Computed properties of Y6AlGaC2 (R-3m)

This crystal was derived from Y3GaC (Pm-3m) by making a 2 + 2 superlattice of Ga and Al (111) planes (on the ordered crystal's own axes).

How was it computed?
Structure relaxed by r2SCAN in the program VASP. Also run on that structure: the hybrid B3LYP (VASP). Relaxed separately: PBEsol (VASP).

Computing times, on virtual CPUs of a shared Intel Xeon server
Method | k-points | One run
r2SCAN (VASP) | 4×4×4 | 4 min on 12 CPUs
PBEsol (VASP) | 4×4×4 | 3.9 min on 6 CPUs
MS2 (VASP) | 4×4×4 | 9.6 min on 6 CPUs
B3LYP (VASP) | 2×2×2 | 6.3 min on 16 CPUs
One run is the wall time to compute the 20-atom cell from scratch, at fixed geometry with those k-points, plus any analysis of its bands, orbitals and charges, which differs between methods.

The formation energy's elemental references include diamond-cubic C.

Where are the atoms?
The crystal is trigonal (R-3m). Its primitive cell in extended XYZ format, in Å:
20
Lattice="6.8884 0 0 -3.4442 5.9655 0 3.4442 1.9885 11.2513" pbc="T T T"
C 0 3.977 1.406
C 3.444 1.989 7.032
C 3.444 5.966 4.227
C 6.888 3.977 9.837
Al 3.444 1.989 11.248
Al 3.444 1.989 2.816
Ga 6.888 3.977 5.631
Ga 3.444 5.966 8.433
Y 3.444 7.95 11.243
Y 3.444 3.981 5.634
Y 6.888 1.992 2.821
Y 0 5.962 8.43
Y 1.725 4.973 11.243
Y 5.163 6.958 5.634
Y 1.719 4.969 2.821
Y 5.17 2.985 8.43
Y 5.163 4.973 11.243
Y 1.725 6.958 5.634
Y 5.17 4.969 2.821
Y 1.719 2.985 8.43

What does the calculation predict?
Property | r2SCAN | B3LYP | PBEsol
Band gap (eV) | 0.00 | 0.53 | 0.00
Formation energy (eV/atom) | −0.622 | n/a | −0.486
Volume per atom (Å³) | 23.12 | n/a | 22.43

It has no band gap in r2SCAN.

What is known of its stability?
At 0 K, the machine-learned potential SevenNet-l3i5 finds it unstable, with imaginary vibration at the zone centre (down to 41i cm⁻¹).